Trigonal KSn2As2 from first principles

KSn2As2 was modelled from NaSn2As2 (R-3m) by replacing Na by K.

The geometry is from r2SCAN (VASP, 450 eV cutoff) under symmetry constraints. Values from PBEsol (VASP) and the machine-learned potential PET-MAD-S 1.6 follow a separate relaxation.

Computing times, on virtual CPUs of a shared Intel Xeon server
Method | k-points | One run
r2SCAN (VASP) | 10×10×10 | 4.2 min on 2 CPUs
PBEsol (VASP) | 10×10×10 | 2.9 min on 1 CPU
revTPSS (VASP) | 10×10×10 | 7.4 min on 1 CPU
PET-MAD-S 1.6 | n/a | under 1 s on 1 CPU
One run is the wall time to compute the 5-atom cell from scratch, at fixed geometry with those k-points, plus any analysis of its bands, orbitals and charges, which differs between methods.

The density of states is a broadened average over interpolated bands, and can be 20% or more from the value at the Fermi level itself.

The crystal is trigonal (R-3m). Its primitive cell in POSCAR format:
KSn2As2
1.0
0 4.0781 0
-3.5318 2.0391 0
1.1773 -2.0391 9.9104
K As Sn
1 2 2
Direct
0 0 0
0.4139 0.4139 0.2418
0.5861 0.5861 0.7582
0.2082 0.2082 0.6246
0.7918 0.7918 0.3754

At 0 K, PET-MAD-S 1.6 finds no imaginary vibration in a supercell of 80 atoms.

Property | Method and value
Formation energy (eV/atom) | r2SCAN gives −0.360, PBEsol gives −0.291, PET-MAD-S 1.6 gives −0.346
Volume per atom (Å³) | r2SCAN gives 28.55, PBEsol gives 27.87, PET-MAD-S 1.6 gives 28.14
Bulk modulus (GPa) | PET-MAD-S 1.6 gives 37
Density of states at E_F (states/eV per atom) | r2SCAN gives 0.33, PBEsol gives 0.36

It has no band gap in r2SCAN, and the states at the Fermi level are mainly As p, Sn s and Sn p.